Relaxed structures: In6Se5S

Biaxial strain was applied to a sheet of In6Se5S in its plane. Positive strain is tensile. Only the atoms relaxed in the strained cells.

A sheet of In6Se5S, relaxed in PBE (VASP):
12
Lattice="10.7276 -0.0006 0 -0.767 3.9841 0 0 0 18.393" pbc="T T F"
Se 3.096 2.662 6.476
Se 9.927 3.977 6.482
S 6.893 1.327 6.669
In 2.296 0.442 7.751
In 9.16 1.763 7.781
In 5.396 3.105 7.781
In 2.295 0.442 10.577
In 9.189 1.769 10.605
In 5.371 3.1 10.607
Se 0.005 0.001 11.886
Se 6.894 1.327 11.907
Se 3.058 2.655 11.872

A sheet of In6Se5S, -1% biaxial strain in its plane, relaxed in r2SCAN (VASP):
12
Lattice="10.4986 -0.0005 0 -0.7506 3.8987 0 0 0 18.393" pbc="T T F"
Se 3.028 2.605 6.48
Se 9.715 3.892 6.488
S 6.746 1.299 6.668
In 2.246 0.432 7.767
In 8.968 1.726 7.799
In 5.277 3.038 7.795
In 2.247 0.433 10.564
In 8.994 1.731 10.593
In 5.256 3.033 10.59
Se 0.006 0.001 11.883
Se 6.747 1.299 11.9
Se 2.993 2.598 11.869

A sheet of In6Se5S, -1% biaxial strain in its plane, relaxed in PBE (VASP):
12
Lattice="10.6203 -0.0007 0 -0.7593 3.9443 0 0 0 18.393" pbc="T T F"
Se 3.064 2.635 6.454
Se 9.828 3.937 6.46
S 6.824 1.314 6.649
In 2.271 0.437 7.752
In 9.071 1.746 7.783
In 5.34 3.073 7.783
In 2.272 0.437 10.576
In 9.098 1.752 10.605
In 5.317 3.069 10.605
Se 0.006 0.001 11.908
Se 6.826 1.314 11.927
Se 3.027 2.628 11.893

A sheet of In6Se5S, +1% biaxial strain in its plane, relaxed in r2SCAN (VASP):
12
Lattice="10.7107 -0.0005 0 -0.7657 3.9775 0 0 0 18.393" pbc="T T F"
Se 3.09 2.657 6.524
Se 9.912 3.971 6.531
S 6.883 1.325 6.708
In 2.292 0.441 7.765
In 9.145 1.761 7.794
In 5.389 3.1 7.793
In 2.291 0.441 10.567
In 9.174 1.766 10.593
In 5.363 3.095 10.593
Se 0.004 0.001 11.84
Se 3.054 2.65 11.826
Se 6.883 1.325 11.86

A sheet of In6Se5S, +1% biaxial strain in its plane, relaxed in PBE (VASP):
12
Lattice="10.8349 -0.0007 0 -0.7747 4.024 0 0 0 18.393" pbc="T T F"
Se 3.127 2.688 6.497
Se 10.027 4.017 6.504
S 6.962 1.34 6.689
In 2.32 0.447 7.75
In 9.249 1.781 7.779
In 5.452 3.136 7.78
In 2.319 0.446 10.579
In 9.28 1.787 10.606
In 5.424 3.131 10.609
Se 0.005 0.001 11.864
Se 6.963 1.34 11.887
Se 3.089 2.681 11.852

A sheet of In6Se5S, +2% biaxial strain in its plane, relaxed in r2SCAN (VASP):
12
Lattice="10.8167 -0.0005 0 -0.7733 4.0168 0 0 0 18.393" pbc="T T F"
Se 3.12 2.684 6.547
Se 10.01 4.01 6.552
S 6.951 1.338 6.728
In 2.314 0.446 7.765
In 9.233 1.777 7.792
In 5.443 3.131 7.792
In 2.314 0.445 10.568
In 9.265 1.784 10.593
In 5.416 3.126 10.594
Se 0.004 0.001 11.819
Se 6.952 1.338 11.839
Se 3.086 2.677 11.805

A sheet of In6Se5S, +2% biaxial strain in its plane, relaxed in PBE (VASP):
12
Lattice="10.9422 -0.0007 0 -0.7823 4.0638 0 0 0 18.393" pbc="T T F"
Se 3.157 2.715 6.52
Se 10.126 4.057 6.525
S 7.03 1.353 6.71
In 2.341 0.451 7.75
In 9.338 1.798 7.776
In 5.507 3.167 7.779
In 2.341 0.451 10.581
In 9.373 1.804 10.605
In 5.48 3.162 10.61
Se 0.004 0.001 11.844
Se 3.121 2.708 11.83
Se 7.033 1.354 11.866
